Relaxed structures: GeHf2O6

Biaxial strain was applied to GeHf2O6 in the (100) plane. Positive strain is tensile. Indices refer to the conventional cell of the ordered crystal (C222). The atoms and the rest of the lattice relaxed, so that the only stress is the imposed one.

GeHf2O6 (C222), relaxed in PBEsol (SIESTA):
{"group": "C222", "cell": {"a": 5.985, "b": 10.068, "c": 6.491}, "sites": [["Ge", "2b", 0, 0.5, 0], ["Hf", "4k", 0.25, 0.25, 0.3253], ["O", "4h", 0, 0.2048, 0.5], ["O", "8l", 0.1719, 0.4007, 0.1561]]}

GeHf2O6 (C222), +0.5% biaxial strain in the (100) plane, relaxed in PBE (VASP):
{"group": "C222", "cell": {"a": 5.998, "b": 10.173, "c": 6.564}, "sites": [["Ge", "2b", 0, 0.5, 0], ["Hf", "4k", 0.25, 0.25, 0.3234], ["O", "4h", 0, 0.2071, 0.5], ["O", "8l", 0.1683, 0.3998, 0.1547]]}

GeHf2O6 (C222), +0.5% biaxial strain in the (100) plane, relaxed in PBEsol (SIESTA):
{"group": "C222", "cell": {"a": 5.943, "b": 10.118, "c": 6.524}, "sites": [["Ge", "2b", 0, 0.5, 0], ["Hf", "4k", 0.25, 0.25, 0.3238], ["O", "4h", 0, 0.2055, 0.5], ["O", "8l", 0.1721, 0.4005, 0.1556]]}

GeHf2O6 (C222), +1% biaxial strain in the (100) plane, relaxed in PBE (VASP):
{"group": "C222", "cell": {"a": 5.956, "b": 10.224, "c": 6.597}, "sites": [["Ge", "2b", 0, 0.5, 0], ["Hf", "4k", 0.25, 0.25, 0.322], ["O", "4h", 0, 0.2077, 0.5], ["O", "8l", 0.1684, 0.3995, 0.1542]]}

GeHf2O6 (C222), +1% biaxial strain in the (100) plane, relaxed in PBEsol (SIESTA):
{"group": "C222", "cell": {"a": 5.901, "b": 10.168, "c": 6.556}, "sites": [["Ge", "2b", 0, 0.5, 0], ["Hf", "4k", 0.25, 0.25, 0.3224], ["O", "4h", 0, 0.206, 0.5], ["O", "8l", 0.1722, 0.4002, 0.1551]]}

GeHf2O6 (C222), +1.5% biaxial strain in the (100) plane, relaxed in PBE (VASP):
{"group": "C222", "cell": {"a": 5.915, "b": 10.275, "c": 6.629}, "sites": [["Ge", "2b", 0, 0.5, 0], ["Hf", "4k", 0.25, 0.25, 0.3208], ["O", "4h", 0, 0.2083, 0.5], ["O", "8l", 0.1685, 0.3993, 0.1538]]}

GeHf2O6 (C222), +1.5% biaxial strain in the (100) plane, relaxed in PBEsol (SIESTA):
{"group": "C222", "cell": {"a": 5.859, "b": 10.219, "c": 6.588}, "sites": [["Ge", "2b", 0, 0.5, 0], ["Hf", "4k", 0.25, 0.25, 0.3211], ["O", "4h", 0, 0.2066, 0.5], ["O", "8l", 0.1723, 0.3998, 0.1546]]}

GeHf2O6 (C222), +1.5% biaxial strain in the (100) plane, other dimensions held, relaxed in PBE (VASP):
{"group": "C222", "cell": {"a": 6.039, "b": 10.275, "c": 6.629}, "sites": [["Ge", "2b", 0, 0.5, 0], ["Hf", "4k", 0.25, 0.25, 0.3228], ["O", "4h", 0, 0.2106, 0.5], ["O", "8l", 0.1654, 0.3986, 0.1544]]}

GeHf2O6 (C222), +1.5% biaxial strain in the (100) plane, other dimensions held, relaxed in PBEsol (SIESTA):
{"group": "C222", "cell": {"a": 5.985, "b": 10.219, "c": 6.588}, "sites": [["Ge", "2b", 0, 0.5, 0], ["Hf", "4k", 0.25, 0.25, 0.3232], ["O", "4h", 0, 0.2091, 0.5], ["O", "8l", 0.1689, 0.3991, 0.1553]]}
